CoCr2O4 (Fd-3m)

The starting structure is Materials Project mp-20758.

VASP relaxed the atoms and the lattice in PBE+U, with PBE PAW potentials (O, Cr_pv, Co), a 520 eV cutoff, Gaussian smearing of 0.05 eV, U = 3.7 eV on Cr d, U = 3.32 eV on Co d and 5×5×5 k-points along the computed cell's own vectors. r2SCAN was run once at that geometry, with no U, from the same starting spins. Its potential for Cr has the 3p shell in the core. The spins are collinear and spin–orbit coupling is left out, so no moment has an orbital part. An atom's moment is the part within a sphere round it, so the atoms' moments needn't add up to the cell's. In a test, such moments on V to Ni lay typically 0.2 to 0.4 μB from measured ordered moments. In a test, a search of spin orders like the one below ended with antiparallel spins for three in four known antiferromagnets, and with parallel ones for seven in eight ferromagnets.

Computing times, on virtual CPUs of a shared Intel Xeon server
Method | k-points | Work | Runs | Total CPU time
PBE+U (VASP) | 5×5×5 | 1 cell of 14 atoms, relaxed | 6 | 19 min
r2SCAN (VASP) | 5×5×5 | 1 cell of 14 atoms, fixed geometry | 1 | 7.7 min
A total includes any relaxation, mostly from another method's geometry, and further runs for band edges, spin states, other properties or references, whose cells and meshes can differ.

The PBE+U formation energy is against the pure elements, each relaxed by the same method but with no U on Cr or Co. It includes the fitted corrections of Wang et al. (2021) that the Materials Project uses: −0.687 eV for each O, −1.999 eV for each Cr and −1.638 eV for each Co. In a test on known compounds, such values lay typically 0.05 eV per atom from measured enthalpies, and over 0.18 in one case of ten. It doesn't show whether the crystal is stable against other compounds.

The crystal is cubic (Fd-3m). Its 14-atom cell in fractional coordinates:
a, b, c = 5.988, 5.988, 5.988 Å; α, β, γ = 60°, 60°, 60°
O 0.8863 0.3411 0.8863
O 0.3637 0.3637 0.9089
O 0.3637 0.3637 0.3637
O 0.9089 0.3637 0.3637
O 0.8863 0.8863 0.8863
O 0.3411 0.8863 0.8863
O 0.3637 0.9089 0.3637
O 0.8863 0.8863 0.3411
Cr 0.125 0.125 0.125
Cr 0.625 0.125 0.125
Cr 0.125 0.125 0.625
Cr 0.125 0.625 0.125
Co 0.5 0.5 0.5
Co 0.75 0.75 0.75

Spin moments in μB, in the same order of atoms:
PBE+U: −0.07 −0.07 −0.07 −0.07 −0.07 −0.07 −0.07 −0.07 2.94 2.94 2.94 2.94 −2.67 −2.67
r2SCAN: −0.06 −0.06 −0.06 −0.06 −0.06 −0.06 −0.06 −0.06 2.88 2.88 2.88 2.88 −2.59 −2.59

Net spin moment of the 14-atom cell: PBE+U gives 6.00 μB, r2SCAN gives 6.00 μB
Formation energy: PBE+U gives −2.135 eV/atom
Volume: PBE+U gives 10.84 Å³ per atom

In PBE+U the state given has antiparallel spins that don't cancel, and a gap at the computed k-points. Its spins started with sizes of 4 μB on Cr and 4 μB on Co. The crystal was first relaxed from a start with parallel spins, and two other patterns of signs were then tried at that geometry. The lower lay 35 meV per atom of Co or Cr below the first state, so it was relaxed in its turn and is the one given. The first had parallel spins, with a net moment of 18.00 μB for this cell. An order that wasn't tried may lie lower. The relaxation kept the symmetry of the atoms and their starting spins. Any distortions of under 0.02 Å were then averaged out.

The measured lattice constant a is 8.33304 Å at 295 K (Cooley et al., 2023; the middle of 10 reports), while PBE+U gives 8.468 Å. The measured saturation moment per atom is 0.01143 μB (quoted by Heuver et al., 2015; it includes the orbital moment), while PBE+U gives 0.43 μB. The measured formation enthalpy is −2.12 eV/atom at 298 K (quoted by Wang et al., 2021; one of 2 reports; it is an enthalpy at finite temperature), while PBE+U gives −2.135 eV/atom.